Relaxed structures: Ru

The crystal structure of Ru was changed from fcc to hcp or bcc. The composition was held, and the atoms and the lattice relaxed within each structure's symmetry.

Ru (Fm-3m), relaxed in MS-PBEl (VASP):
{"group": "Fm-3m", "cell": {"a": 3.78}, "sites": [["Ru", "4a", 0, 0, 0]]}

Ru (Fm-3m), relaxed in MS2 (GPAW):
{"group": "Fm-3m", "cell": {"a": 3.772}, "sites": [["Ru", "4a", 0, 0, 0]]}

Ru (Fm-3m), relaxed in HSE12s (VASP):
{"group": "Fm-3m", "cell": {"a": 3.744}, "sites": [["Ru", "4a", 0, 0, 0]]}

Ru (Fm-3m), relaxed in HSE06 (VASP):
{"group": "Fm-3m", "cell": {"a": 3.759}, "sites": [["Ru", "4a", 0, 0, 0]]}

Ru (P63/mmc), relaxed in MS-PBEl (VASP):
{"group": "P6_3/mmc", "cell": {"a": 2.7, "c": 4.258}, "sites": [["Ru", "2c", "1/3", "2/3", 0.25]]}

Ru (P63/mmc), relaxed in MS2 (GPAW):
{"group": "P6_3/mmc", "cell": {"a": 2.695, "c": 4.249}, "sites": [["Ru", "2c", "1/3", "2/3", 0.25]]}

Ru (Im-3m), unstable to distortion according to a learned potential, relaxed in MS-PBEl (VASP):
{"group": "Im-3m", "cell": {"a": 3.029}, "sites": [["Ru", "2a", 0, 0, 0]]}

Ru (Im-3m), unstable to distortion according to a learned potential, relaxed in MS2 (GPAW):
{"group": "Im-3m", "cell": {"a": 3.022}, "sites": [["Ru", "2a", 0, 0, 0]]}

Ru (Im-3m), unstable to distortion according to a learned potential, relaxed in HSE06 (VASP):
{"group": "Im-3m", "cell": {"a": 3.013}, "sites": [["Ru", "2a", 0, 0, 0]]}
